Relaxed structures: PoSe2

In PoSe2, a fraction x of the Se atoms was replaced by S. Every composition used one cell of 9 atoms with 6 of these sites, and the atoms and the lattice relaxed.

PoSe2 (P-1), relaxed in r2SCAN+D3(BJ) (our DFT code):
{"group": "P-1", "cell": {"a": 4.05, "b": 4.488, "c": 5.422, "alpha": 87.62, "beta": 89.98, "gamma": 63.23}, "sites": [["Po", "1g", 0, 0.5, 0.5], ["Se", "2i", 0.3892, 0.7218, 0.8403]]}

PoSe2 (P-1), relaxed in rVV10 (our DFT code):
{"group": "P-1", "cell": {"a": 4.149, "b": 4.385, "c": 5.577, "alpha": 87.84, "beta": 89.94, "gamma": 61.94}, "sites": [["Po", "1g", 0, 0.5, 0.5], ["Se", "2i", 0.3805, 0.7395, 0.8366]]}

PoSe2 (P-1), relaxed in HSE06+D3(BJ) (our DFT code):
{"group": "P-1", "cell": {"a": 3.996, "b": 4.246, "c": 5.413, "alpha": 88.45, "beta": 89.99, "gamma": 62.04}, "sites": [["Po", "1a", 0, 0, 0], ["Se", "2i", 0.3839, 0.2328, 0.3415]]}

PoSe2 (P-1), relaxed in LDA (CP2K):
{"group": "P-1", "cell": {"a": 4.065, "b": 4.182, "c": 5.444, "alpha": 88.62, "beta": 89.97, "gamma": 60.97}, "sites": [["Po", "1g", 0, 0.5, 0.5], ["Se", "2i", 0.3731, 0.7539, 0.838]]}

Po3Se4S2 (P1), relaxed in rVV10 (our DFT code):
9
Lattice="-4.0868 5.4226 0.2709 1.484 4.5743 4.8979 2.5371 6.078 -2.6922" pbc="T T T"
Se -1.224 7.971 -0.032
Po -3.371 5.953 0.265
Se 2.901 7.911 0.496
Po 0.722 5.892 0.812
Se -1.433 3.934 1.171
Po 0.694 11.249 1.636
S -1.459 9.332 1.859
S 2.637 9.254 2.405
Se 0.281 7.146 3.943

Po3Se4S2 (P1), relaxed in HSE06+D3(BJ) (our DFT code):
9
Lattice="-3.9483 5.261 0.2967 1.42 4.4578 4.792 2.4498 5.8768 -2.6005" pbc="T T T"
Se -1.195 7.741 0.029
Po -3.264 5.771 0.288
Se 2.798 7.685 0.536
Po 0.69 5.715 0.813
Se -1.377 3.8 1.136
Po 0.652 10.916 1.64
S -1.415 9.044 1.843
S 2.542 8.962 2.367
Se 0.256 6.971 3.904

Po3Se2S4 (P1), relaxed in rVV10 (our DFT code):
9
Lattice="-4.0371 5.2777 0.2555 1.4583 4.4317 4.9091 2.5154 5.9329 -2.7461" pbc="T T T"
S -1.175 7.78 0.031
Po -3.314 5.843 0.218
S 2.831 7.672 0.463
Po 0.733 5.772 0.743
Se -1.429 3.806 1.103
Po 0.683 11.002 1.538
S -1.411 9.031 1.738
Se 2.594 8.938 2.431
S 0.239 6.941 4.057

Po3Se2S4 (P1), relaxed in SCAN+rVV10 (VASP):
9
Lattice="-3.9334 5.1598 0.2441 1.3976 4.3009 4.9769 2.4787 5.834 -2.8731" pbc="T T T"
S -1.136 7.605 0.004
Po -3.234 5.711 0.209
S 2.766 7.527 0.437
Po 0.717 5.643 0.707
Se -1.392 3.708 1.075
Po 0.67 10.764 1.463
S -1.36 8.819 1.671
Se 2.524 8.725 2.358
S 0.211 6.783 4.143

Po3Se2S4 (P1), relaxed in HSE06+D3(BJ) (our DFT code):
9
Lattice="-3.9049 5.12 0.2776 1.3999 4.3178 4.8137 2.4311 5.737 -2.6619" pbc="T T T"
S -1.135 7.544 0.075
Po -3.206 5.669 0.239
S 2.74 7.457 0.507
Po 0.699 5.602 0.753
Se -1.384 3.674 1.066
Po 0.649 10.666 1.552
S -1.376 8.76 1.734
Se 2.506 8.655 2.398
S 0.211 6.771 4

Po3Se2S4 (P1), relaxed in LDA (CP2K) (doubtful: it relaxed to a cell whose proportions differ from the given one's by over 8%):
9
Lattice="-3.9712 5.1929 0.3022 1.4584 4.436 4.675 2.4346 5.7656 -2.4406" pbc="T T T"
S -1.164 7.663 0.118
Po -3.262 5.742 0.264
S 2.769 7.547 0.532
Po 0.706 5.67 0.81
Se -1.406 3.745 1.141
Po 0.657 10.817 1.644
S -1.398 8.867 1.824
Se 2.539 8.8 2.495
S 0.263 6.913 3.865

Po3SeS5 (P1), relaxed in rVV10 (our DFT code):
9
Lattice="-4.0063 5.2073 0.2575 1.4421 4.3689 4.9333 2.5042 5.8605 -2.7744" pbc="T T T"
S -1.17 7.66 0.019
Po -3.298 5.732 0.244
Se 2.815 7.633 0.419
Po 0.696 5.673 0.76
S -1.44 3.739 0.978
Po 0.698 10.808 1.579
S -1.386 8.885 1.752
S 2.608 8.872 2.41
S 0.241 6.904 4.165

Po3SeS5 (P1), relaxed in HSE06+D3(BJ) (our DFT code):
9
Lattice="-3.8849 5.051 0.2753 1.3865 4.2516 4.8321 2.4238 5.6663 -2.6922" pbc="T T T"
S -1.133 7.428 0.056
Po -3.196 5.557 0.256
Se 2.713 7.415 0.455
Po 0.665 5.497 0.765
S -1.408 3.625 0.959
Po 0.666 10.482 1.577
S -1.348 8.613 1.744
S 2.517 8.584 2.372
S 0.223 6.714 4.091

PoS2 (P-1), relaxed in r2SCAN+D3(BJ) (our DFT code):
{"group": "P-1", "cell": {"a": 3.908, "b": 4.565, "c": 5.024, "alpha": 88.73, "beta": 89.97, "gamma": 64.74}, "sites": [["Po", "1g", 0, 0.5, 0.5], ["S", "2i", 0.4057, 0.689, 0.8579]]}

PoS2 (P-1), relaxed in rVV10 (our DFT code):
{"group": "P-1", "cell": {"a": 3.998, "b": 4.442, "c": 5.142, "alpha": 88.54, "beta": 90.0, "gamma": 63.29}, "sites": [["Po", "1g", 0, 0.5, 0.5], ["S", "2i", 0.4008, 0.6989, 0.8552]]}

PoS2 (P-1), relaxed in SCAN+rVV10 (VASP):
{"group": "P-1", "cell": {"a": 3.902, "b": 4.547, "c": 5.022, "alpha": 88.87, "beta": 89.99, "gamma": 64.74}, "sites": [["Po", "1a", 0, 0, 0], ["S", "2i", 0.4056, 0.1895, 0.3593]]}

PoS2 (P-1), relaxed in HSE06+D3(BJ) (our DFT code):
{"group": "P-1", "cell": {"a": 3.871, "b": 4.327, "c": 4.997, "alpha": 88.91, "beta": 89.98, "gamma": 63.45}, "sites": [["Po", "1g", 0, 0.5, 0.5], ["S", "2i", 0.4008, 0.6981, 0.8566]]}
